Computed properties of Sn2Ge2As3P (C2)

This crystal was modelled from CdGeP2 (I-42d) by replacing 75% of the P by As in an ordered pattern, then replacing Cd by Sn.

How was it computed?
Structure relaxed by r2SCAN in the program VASP. Relaxed separately: PBEsol (GPAW) and the machine-learned potential MACE-MPA-0.

Computing times, on virtual CPUs of a shared AMD EPYC server
Method | k-points | One run
r2SCAN (VASP) | 9×9×9 | not given
PBEsol (GPAW) | 9×9×9 | 3.7 min on 8 CPUs
MACE-MPA-0 | n/a | under 1 s on 1 CPU
One run is the wall time to compute the 8-atom cell from scratch, at fixed geometry with those k-points, plus any analysis of its bands, orbitals and charges, which differs between methods.

The cell's proportions changed by 63% as it relaxed. A machine-learned potential finds that this structure, once disturbed, distorts and gains at least 107 meV per atom. The formation energy's elemental references include orthorhombic P. The density of states is a broadened average over interpolated bands, and can be 20% or more from the value at the Fermi level itself.

Where are the atoms?
The crystal is monoclinic (C2). Its primitive cell in JSON:
{"lattice_angstrom": [[-3.4027, 3.4359, 4.3519], [3.4027, -3.2841, 4.3261], [3.4027, 3.2841, -4.3261]], "species": ["As", "As", "As", "P", "Ge", "Ge", "Sn", "Sn"], "fractional": [[0.5785, 0.6248, 0.4569], [0.1715, 0.1284, 0.5463], [0.875, 0.4302, 0.0552], [0.375, 0.8257, 0.9507], [0.2534, 0.7535, 0.5132], [0.4966, 0.5098, 0.0001], [0.7332, 0.2285, 0.4823], [0.0168, 0.9992, 0.9954]]}

What does the calculation predict?
Method | Formation energy (eV/atom) | Volume per atom (Å³) | Density of states at E_F (states/eV per atom)
r2SCAN | 0.161 | 24.80 | 0.25
PBEsol | 0.134 | 23.36 | 0.31
MACE-MPA-0 | 0.108 | 25.94 | n/a

It has no band gap in r2SCAN.

What is known of its stability?
At 0 K, MACE-MPA-0 finds it unstable against strain. In r2SCAN it is unstable against its elements.